Relaxed structures: WCo3

In WCo3, one W atom in 6 was replaced by Ti or Nb. All runs used one cell of 24 atoms, in which the atoms and the lattice relaxed.

WCo3 (P63/mmc), spin-polarized, relaxed in r2SCAN+rVV10:
{"group": "P6_3/mmc", "cell": {"a": 5.039, "c": 4.095}, "sites": [["Co", "6h", 0.1627, 0.3254, 0.25], ["W", "2d", "1/3", "2/3", 0.75]]}

WCo3 (P63/mmc), spin-polarized, relaxed in HSE12s (doubtful):
{"group": "P6_3/mmc", "cell": {"a": 5.412, "c": 4.347}, "sites": [["Co", "6h", 0.1672, 0.3344, 0.25], ["W", "2d", "1/3", "2/3", 0.75]]}

Ti substituting for W in WCo3 (P63/mmc), 1 in 6, spin-polarized, relaxed in r2SCAN:
{"group": "R32", "cell": {"a": 8.764, "c": 12.216}, "sites": [["Co", "9d", 0, 0.1707, 0], ["Co", "9e", 0, 0.4953, 0.5], ["Co", "18f", 0.0005, 0.1725, 0.6672], ["Co", "18f", 0.0011, 0.496, 0.8332], ["Ti", "3b", 0, 0, 0.5], ["W", "6c", 0, 0, 0.1679], ["W", "9d", 0, 0.6656, 0]]}

Ti substituting for W in WCo3 (P63/mmc), 1 in 6, spin-polarized, relaxed in PBEsol:
{"group": "R32", "cell": {"a": 8.727, "c": 12.126}, "sites": [["Co", "9d", 0, 0.1715, 0], ["Co", "9e", 0, 0.4946, 0.5], ["Co", "18f", 0.0004, 0.1733, 0.667], ["Co", "18f", 0.0009, 0.4951, 0.8333], ["Ti", "3b", 0, 0, 0.5], ["W", "6c", 0, 0, 0.1682], ["W", "9d", 0, 0.6656, 0]]}

Ti substituting for W in WCo3 (P63/mmc), 1 in 6, spin-polarized, relaxed in r2SCAN+rVV10:
{"group": "R32", "cell": {"a": 8.739, "c": 12.186}, "sites": [["Co", "9d", 0, 0.4952, 0], ["Co", "9e", 0, 0.1707, 0.5], ["Co", "18f", 0.0005, 0.1725, 0.1671], ["Co", "18f", 0.001, 0.4959, 0.3332], ["Ti", "3a", 0, 0, 0], ["W", "6c", 0, 0, 0.332], ["W", "9e", 0, 0.6657, 0.5]]}

Nb substituting for W in WCo3 (P63/mmc), 1 in 6, spin-polarized, relaxed in r2SCAN:
{"group": "R32", "cell": {"a": 8.779, "c": 12.282}, "sites": [["Co", "9d", 0, 0.1703, 0], ["Co", "9e", 0, 0.4962, 0.5], ["Co", "18f", 0.0006, 0.1733, 0.668], ["Co", "18f", 0.0025, 0.4968, 0.8331], ["Nb", "3b", 0, 0, 0.5], ["W", "6c", 0, 0, 0.1673], ["W", "9d", 0, 0.6658, 0]]}

Nb substituting for W in WCo3 (P63/mmc), 1 in 6, spin-polarized, relaxed in PBEsol:
{"group": "R32", "cell": {"a": 8.753, "c": 12.162}, "sites": [["Co", "9d", 0, 0.1709, 0], ["Co", "9e", 0, 0.4954, 0.5], ["Co", "18f", 0.0006, 0.174, 0.6678], ["Co", "18f", 0.0024, 0.4959, 0.8331], ["Nb", "3b", 0, 0, 0.5], ["W", "6c", 0, 0, 0.1674], ["W", "9d", 0, 0.6657, 0]]}

Nb substituting for W in WCo3 (P63/mmc), 1 in 6, spin-polarized, relaxed in r2SCAN+rVV10:
{"group": "R32", "cell": {"a": 8.755, "c": 12.239}, "sites": [["Co", "9d", 0, 0.1704, 0], ["Co", "9e", 0, 0.496, 0.5], ["Co", "18f", 0.0006, 0.1734, 0.6679], ["Co", "18f", 0.0025, 0.4966, 0.8331], ["Nb", "3b", 0, 0, 0.5], ["W", "6c", 0, 0, 0.1673], ["W", "9d", 0, 0.6658, 0]]}
